Cu2CdSiSSe3 (Cm)

The starting structure is a calculated one from the Open Quantum Materials Database.

VASP relaxed the cell in r2SCAN, with PBE PAW potentials (Si, S, Cu, Se, Cd), a 500 eV cutoff, Gaussian smearing of 0.02 eV. That geometry also served for the hybrid HSE06 (VASP). A copy was also relaxed with PBEsol (VASP).

Computing times, on virtual CPUs of a shared AMD EPYC server
Method | k-points | One run
r2SCAN (VASP) | 5×5×5 | 4.5 min on 2 CPUs
PBEsol (VASP) | 5×5×5 | 2.2 min on 1 CPU
TPSS (VASP) | 5×5×5 | 12 min on 2 CPUs
TASK (VASP) | 5×5×5 | 3.9 min on 2 CPUs
PBE0 (VASP) | 3×3×3 | 2.8 min on 12 CPUs
HSE06 (VASP) | 3×3×3 | 2.9 min on 12 CPUs
One run is the wall time to compute the 8-atom cell from scratch, at fixed geometry with those k-points, plus any analysis of its bands, orbitals and charges, which differs between methods.

The formation energy's elemental references include the S8 molecule.

data_Cu2CdSiSSe3
_symmetry_space_group_name_H-M 'Cm'
_symmetry_Int_Tables_number 8
_cell_length_a 8
_cell_length_b 8.027
_cell_length_c 6.658
_cell_angle_alpha 90
_cell_angle_beta 126.31
_cell_angle_gamma 90
loop_
_atom_site_label
_atom_site_fract_x
_atom_site_fract_y
_atom_site_fract_z
Si1 0.0009 0 0.519
S1 0.9108 0 0.7671
Cu1 0.0015 0.2358 0.9994
Se1 0.3579 0 0.7829
Se2 0.3737 0.2769 0.251
Cd1 0.5114 0 0.5201

Property | Method and value
Band gap (eV) | r2SCAN gives 0.92, HSE06 gives 1.70, PBEsol gives 0.51
Formation energy (eV/atom) | r2SCAN gives −0.515, PBEsol gives −0.408
Volume per atom (Å³) | r2SCAN gives 21.53, PBEsol gives 21.12
Bulk modulus (GPa) | r2SCAN gives 70, PBEsol gives 73
Harmonic-mean electron mass (m_e) | r2SCAN gives 0.135
Harmonic-mean hole mass (m_e) | r2SCAN gives 0.39

In r2SCAN the gap is direct; the valence edge is mainly Cu d and Se p. PBE0 typically makes a semiconductor's gap 0.5 eV too wide. The hybrid PBE0 in the program VASP disagrees on the band gap, giving 2.33 eV.

At 0 K, PBEsol finds no imaginary vibration at the zone centre.